Relaxed structures: CdZn3S4

One point defect at a time was put into CdZn3S4: Cd-on-Zn antisite; Zn-on-Cd antisite. The perfect cell has 32 atoms. Its lattice was held, and the atoms relaxed.

A neutral Cd-on-Zn antisite in CdZn3S4 (P-43m), 32-atom cell, relaxed in PBE (VASP):
{"group": "I-42m", "cell": {"a": 11.133, "c": 11.133}, "sites": [["Cd", "2a", 0, 0, 0], ["Cd", "8i", 0.2481, 0.2481, 0.4991], ["S", "8i", 0.1181, 0.1181, 0.6314], ["S", "8i", 0.1268, 0.1268, 0.1403], ["S", "16j", 0.117, 0.3804, 0.8699], ["Zn", "2b", 0, 0, 0.5], ["Zn", "4c", 0, 0.5, 0], ["Zn", "16j", 0.0002, 0.2525, 0.2532]]}

A neutral Zn-on-Cd antisite in CdZn3S4 (P-43m), 32-atom cell, relaxed in PBE (VASP):
{"group": "I-43m", "cell": {"a": 11.133}, "sites": [["Cd", "6b", 0, 0, 0.5], ["S", "8c", 0.1232, 0.1232, 0.1232], ["S", "24g", 0.1305, 0.3676, 0.3676], ["Zn", "2a", 0, 0, 0], ["Zn", "24g", 0.0005, 0.2477, 0.7523]]}
